Relaxed structures: RhAlCl6

In RhAlCl6, every Cl atom was replaced by Br or I. Each began in the structure of RhAlCl6, and the atoms and the lattice relaxed within its symmetry.

RhAlCl6 (C2), relaxed in rVV10 (our DFT code):
{"group": "C2", "cell": {"a": 6.013, "b": 10.406, "c": 6.041, "beta": 108.56}, "sites": [["Al", "2a", 0, 0, 0], ["Cl", "4c", 0.2213, 0.1645, 0.2356], ["Cl", "4c", 0.2469, 0.9919, 0.7674], ["Cl", "4c", 0.2474, 0.8439, 0.2331], ["Rh", "2a", 0, 0.3333, 0]]}

RhAlCl6 (C2), relaxed in r2SCAN+D3(BJ) (our DFT code):
{"group": "C2", "cell": {"a": 5.943, "b": 10.286, "c": 6.084, "beta": 108.27}, "sites": [["Al", "2a", 0, 0.0001, 0], ["Cl", "4c", 0.2187, 0.1652, 0.2298], ["Cl", "4c", 0.2478, 0.8443, 0.228], ["Cl", "4c", 0.2483, 0.9907, 0.7722], ["Rh", "2a", 0, 0.3333, 0]]}

RhAlCl6 (C2), relaxed in LDA (SIESTA):
{"group": "C2", "cell": {"a": 5.848, "b": 10.121, "c": 5.838, "beta": 108.51}, "sites": [["Al", "2a", 0, 0.9999, 0], ["Cl", "4c", 0.2257, 0.1663, 0.24], ["Cl", "4c", 0.2493, 0.8413, 0.2378], ["Cl", "4c", 0.2496, 0.4927, 0.2374], ["Rh", "2a", 0, 0.3333, 0]]}

RhAlBr6 (C2), relaxed in rVV10 (our DFT code):
{"group": "C2", "cell": {"a": 6.401, "b": 11.07, "c": 6.424, "beta": 108.39}, "sites": [["Al", "2a", 0, 0.9998, 0], ["Br", "4c", 0.223, 0.1666, 0.2394], ["Br", "4c", 0.2495, 0.4917, 0.2359], ["Br", "4c", 0.25, 0.3421, 0.7638], ["Rh", "2a", 0, 0.3334, 0]]}

RhAlBr6 (C2), relaxed in r2SCAN+D3(BJ) (our DFT code):
{"group": "C2", "cell": {"a": 6.321, "b": 10.936, "c": 6.469, "beta": 108.13}, "sites": [["Al", "2a", 0, 0.9999, 0], ["Br", "4c", 0.2195, 0.167, 0.2326], ["Br", "4c", 0.2488, 0.4902, 0.2302], ["Br", "4c", 0.2496, 0.343, 0.7697], ["Rh", "2a", 0, 0.3334, 0]]}

RhAlI6 (C2), relaxed in rVV10 (our DFT code):
{"group": "C2", "cell": {"a": 6.951, "b": 12.01, "c": 6.955, "beta": 108.4}, "sites": [["Al", "2a", 0, 0.9995, 0], ["I", "4c", 0.2236, 0.1696, 0.2415], ["I", "4c", 0.2451, 0.4905, 0.2375], ["I", "4c", 0.2456, 0.3403, 0.7629], ["Rh", "2a", 0, 0.3335, 0]]}

RhAlI6 (C2), relaxed in r2SCAN+D3(BJ) (our DFT code):
{"group": "C2", "cell": {"a": 6.882, "b": 11.9, "c": 7.016, "beta": 108.1}, "sites": [["Al", "2a", 0, 0.9998, 0], ["I", "4c", 0.2185, 0.1699, 0.234], ["I", "4c", 0.2448, 0.4884, 0.2312], ["I", "4c", 0.2452, 0.3419, 0.7692], ["Rh", "2a", 0, 0.3335, 0]]}

RhAlI6 (C2), relaxed in LDA (SIESTA):
{"group": "C2", "cell": {"a": 6.756, "b": 11.673, "c": 6.764, "beta": 108.26}, "sites": [["Al", "2a", 0, 0.9994, 0], ["I", "4c", 0.2267, 0.1702, 0.2418], ["I", "4c", 0.2433, 0.4913, 0.2396], ["I", "4c", 0.2455, 0.3389, 0.7608], ["Rh", "2a", 0, 0.3335, 0]]}

RhAlBr6 (C2), held on the lattice of RhAlCl6, relaxed in HSE06+D3 (VASP):
{"group": "C2", "cell": {"a": 5.948, "b": 10.299, "c": 6.23, "beta": 107.81}, "sites": [["Al", "2a", 0, 0.9999, 0], ["Br", "4c", 0.2374, 0.1666, 0.245], ["Br", "4c", 0.2468, 0.4971, 0.2418], ["Br", "4c", 0.2474, 0.8366, 0.2424], ["Rh", "2a", 0, 0.3333, 0]]}

RhAlBr6 (C2), held on the lattice of RhAlCl6, relaxed in rVV10 (our DFT code):
{"group": "C2", "cell": {"a": 6.013, "b": 10.406, "c": 6.04, "beta": 108.56}, "sites": [["Al", "2a", 0, 0.9994, 0], ["Br", "4c", 0.2466, 0.1655, 0.2561], ["Br", "4c", 0.2466, 0.8345, 0.2535], ["Br", "4c", 0.2489, 0.5005, 0.2521], ["Rh", "2a", 0, 0.3333, 0]]}

RhAlBr6 (C2), held on the lattice of RhAlCl6, relaxed in r2SCAN+D3(BJ) (our DFT code):
{"group": "C2", "cell": {"a": 5.943, "b": 10.286, "c": 6.085, "beta": 108.28}, "sites": [["Al", "2a", 0, 0.9998, 0], ["Br", "4c", 0.2424, 0.1661, 0.2513], ["Br", "4c", 0.2474, 0.8355, 0.2484], ["Br", "4c", 0.2484, 0.4988, 0.2477], ["Rh", "2a", 0, 0.3333, 0]]}
